Relaxed structures: Mg2SeTe

In Mg2SeTe, a fraction x of the Se atoms was replaced by S. Every composition used one cell of 8 atoms with 2 of these sites, and the atoms and the lattice relaxed.

Mg2SeTe (I-42d), relaxed in HSE06 (VASP):
{"group": "I-42d", "cell": {"a": 6.205, "c": 12.352}, "sites": [["Mg", "8d", 0.223, 0.75, 0.625], ["Se", "4b", 0, 0, 0.5], ["Te", "4a", 0, 0, 0]]}

Mg2SeTe (I-42d), relaxed in PBEsol (VASP):
{"group": "I-42d", "cell": {"a": 6.193, "c": 12.323}, "sites": [["Mg", "8d", 0.2227, 0.75, 0.625], ["Se", "4b", 0, 0, 0.5], ["Te", "4a", 0, 0, 0]]}

Mg2SeTe (I-42d), relaxed in LDA (GPAW):
{"group": "I-42d", "cell": {"a": 6.12, "c": 12.184}, "sites": [["Mg", "8d", 0.223, 0.75, 0.625], ["Se", "4b", 0, 0, 0.5], ["Te", "4a", 0, 0, 0]]}

Mg2SeTe (I-42d), relaxed in SCAN+rVV10 (VASP):
{"group": "I-42d", "cell": {"a": 6.18, "c": 12.308}, "sites": [["Mg", "8d", 0.2223, 0.75, 0.625], ["Se", "4b", 0, 0, 0.5], ["Te", "4a", 0, 0, 0]]}

Mg2SeTe (I-42d), relaxed in SCAN0 (VASP):
{"group": "I-42d", "cell": {"a": 6.17, "c": 12.282}, "sites": [["Mg", "8d", 0.2225, 0.75, 0.625], ["Se", "4b", 0, 0, 0.5], ["Te", "4a", 0, 0, 0]]}

Mg2SeTe (I-42d), relaxed in PBEsol+D3 (SIESTA):
{"group": "I-42d", "cell": {"a": 6.175, "c": 12.327}, "sites": [["Mg", "8d", 0.2235, 0.75, 0.625], ["Se", "4b", 0, 0, 0.5], ["Te", "4a", 0, 0, 0]]}

Mg4SeSTe2 (I-4), relaxed in PBEsol (VASP):
{"group": "I-4", "cell": {"a": 6.125, "c": 12.133}, "sites": [["Mg", "8g", 0.2144, 0.7419, 0.6283], ["S", "2d", 0, 0.5, 0.75], ["Se", "2b", 0, 0, 0.5], ["Te", "2a", 0, 0, 0], ["Te", "2c", 0, 0.5, 0.25]]}

Mg4SeSTe2 (I-4), relaxed in r2SCAN (VASP):
{"group": "I-4", "cell": {"a": 6.134, "c": 12.174}, "sites": [["Mg", "8g", 0.2146, 0.7421, 0.6282], ["S", "2d", 0, 0.5, 0.75], ["Se", "2b", 0, 0, 0.5], ["Te", "2a", 0, 0, 0], ["Te", "2c", 0, 0.5, 0.25]]}

Mg4SeSTe2 (I-4), relaxed in LDA (GPAW):
{"group": "I-4", "cell": {"a": 6.054, "c": 12.001}, "sites": [["Mg", "8g", 0.2148, 0.742, 0.6282], ["S", "2d", 0, 0.5, 0.75], ["Se", "2b", 0, 0, 0.5], ["Te", "2a", 0, 0, 0], ["Te", "2c", 0, 0.5, 0.25]]}

Mg4SeSTe2 (I-4), relaxed in SCAN+rVV10 (VASP):
{"group": "I-4", "cell": {"a": 6.111, "c": 12.129}, "sites": [["Mg", "8g", 0.2142, 0.742, 0.6282], ["S", "2d", 0, 0.5, 0.75], ["Se", "2b", 0, 0, 0.5], ["Te", "2a", 0, 0, 0], ["Te", "2c", 0, 0.5, 0.25]]}

Mg4SeSTe2 (I-4), relaxed in SCAN0 (VASP):
{"group": "I-4", "cell": {"a": 6.105, "c": 12.104}, "sites": [["Mg", "8g", 0.2146, 0.7422, 0.6282], ["S", "2d", 0, 0.5, 0.75], ["Se", "2b", 0, 0, 0.5], ["Te", "2a", 0, 0, 0], ["Te", "2c", 0, 0.5, 0.25]]}

Mg4SeSTe2 (I-4), relaxed in PBEsol+D3 (SIESTA):
{"group": "I-4", "cell": {"a": 6.111, "c": 12.139}, "sites": [["Mg", "8g", 0.215, 0.7419, 0.6282], ["S", "2d", 0, 0.5, 0.75], ["Se", "2b", 0, 0, 0.5], ["Te", "2a", 0, 0, 0], ["Te", "2c", 0, 0.5, 0.25]]}

Mg2STe (I-42d), relaxed in SCAN+rVV10 (VASP):
{"group": "I-42d", "cell": {"a": 6.044, "c": 11.945}, "sites": [["Mg", "8d", 0.2059, 0.75, 0.625], ["S", "4b", 0, 0, 0.5], ["Te", "4a", 0, 0, 0]]}

Mg2STe (I-42d), relaxed in PBEsol+D3 (SIESTA):
{"group": "I-42d", "cell": {"a": 6.046, "c": 11.95}, "sites": [["Mg", "8d", 0.2063, 0.75, 0.625], ["S", "4b", 0, 0, 0.5], ["Te", "4a", 0, 0, 0]]}
